Tetragonal Sr2AuPd3Ga4 from first principles

Sr2AuPd3Ga4 was derived from Sr2PtPd3Ga4 (P-4m2) by replacing Pt by Au.

Method
We optimised the atoms and lattice with plane-wave r2SCAN in VASP, keeping the symmetry. For comparison we relaxed it with the machine-learned potential PET-OMat-S.

Computing times, on virtual CPUs of a shared Intel Xeon server
Method | k-points | One run
r2SCAN (VASP) | 7×7×3 | not given
r2SCAN (GPAW) | 7×7×3 | 10 min on 6 CPUs
mBEEF (VASP) | 7×7×3 | not given
SCAN (VASP) | 7×7×3 | not given
PET-OMat-S | n/a | under 1 s on 1 CPU
One run is the wall time to compute the 10-atom cell from scratch, at fixed geometry with those k-points, plus any analysis of its bands, orbitals and charges, which differs between methods.

The density of states is a broadened average over interpolated bands, and can be 20% or more from the value at the Fermi level itself.

Structure
The crystal is tetragonal (P-4m2). Its primitive cell in extended XYZ format, in Å:
10
Lattice="4.473 0 0 0 4.473 0 0 0 10.1721" pbc="T T T"
Ga 2.237 2.237 5.086
Ga 0 0 5.086
Ga 0 2.237 8.886
Ga 2.237 0 1.286
Sr 0 2.237 2.528
Sr 2.237 0 7.644
Pd 0 0 0
Pd 0 2.237 6.352
Pd 2.237 0 3.82
Au 2.237 2.237 0

Stability
At 0 K, PET-OMat-S finds no imaginary vibration in a supercell of 40 atoms.

Properties
Property | Method and value
Formation energy (eV/atom) | r2SCAN gives −0.718, PET-OMat-S gives −0.683
Volume per atom (Å³) | r2SCAN gives 20.35, PET-OMat-S gives 21.00
Bulk modulus (GPa) | PET-OMat-S gives 73
Density of states at E_F (states/eV per atom) | r2SCAN gives 0.50

It has no band gap in r2SCAN.